Crystal record: BaMgPd2Al2 (P-3m1)

BaMgPd2Al2 was built from BaMgAu2Al2 (P-3m1) by replacing Au by Pd.

Method
Structure relaxed by r2SCAN in our DFT code. Relaxed separately: the hybrid HSE06 (our DFT code), PBEsol (our DFT code) and the hybrid HISS+SOC (our DFT code).

Computing times, on virtual CPUs of a shared AMD EPYC server
Method | k-points | One run
r2SCAN (our DFT code) | 11×11×5 | 63 s on 1 CPU
PBEsol (our DFT code) | 11×11×5 | 40 s on 1 CPU
r2SCAN+SOC (our DFT code) | 11×11×5 | 97 s on 4 CPUs
r2SCAN-L (VASP) | 11×11×5 | not given
HSE06 (our DFT code) | 9×9×4 | 48 s on 4 CPUs
HISS+SOC (our DFT code) | 9×9×4 | 1.8 min on 16 CPUs
One run is the wall time to compute the 6-atom cell from scratch, at fixed geometry with those k-points, plus any analysis of its bands, orbitals and charges, which differs between methods.

HSE06 tends to make a metal's bands too wide and its moments too large, so a GGA is often nearer to measurement. HISS+SOC tends to make a metal's bands too wide and its moments too large, so a GGA is often nearer to measurement. HISS is a doubly range-separated hybrid on PBE, with exact exchange only at middle range. The density of states is a broadened average over interpolated bands, and can be 20% or more from the value at the Fermi level itself.

Properties
Formation energy (eV/atom): r2SCAN gives −0.660, HSE06 gives −0.734, PBEsol gives −0.619
Volume per atom (Å³): r2SCAN gives 22.36, HSE06 gives 22.34, PBEsol gives 21.74, HISS+SOC gives 22.35
Bulk modulus (GPa): HSE06 gives 59, PBEsol gives 61
Density of states at E_F (states/eV per atom): r2SCAN gives 0.55, HSE06 gives 0.47, PBEsol gives 0.59, HISS+SOC gives 0.46
Highest phonon at Γ (cm⁻¹): r2SCAN gives 311, HSE06 gives 306, PBEsol gives 311

It has no band gap in r2SCAN. It has none in HSE06 or HISS+SOC either.

Stability
At 0 K, r2SCAN finds no imaginary vibration at the zone centre.

Structure
The crystal is trigonal, P-3m1 (No. 164), with a = 4.443 Å, c = 7.848 Å. Its sites are Mg 1b (0, 0, 1/2); Al 2d (2/3, 1/3, 0.326); Ba 1a (0, 0, 0); Pd 2d (1/3, 2/3, 0.346).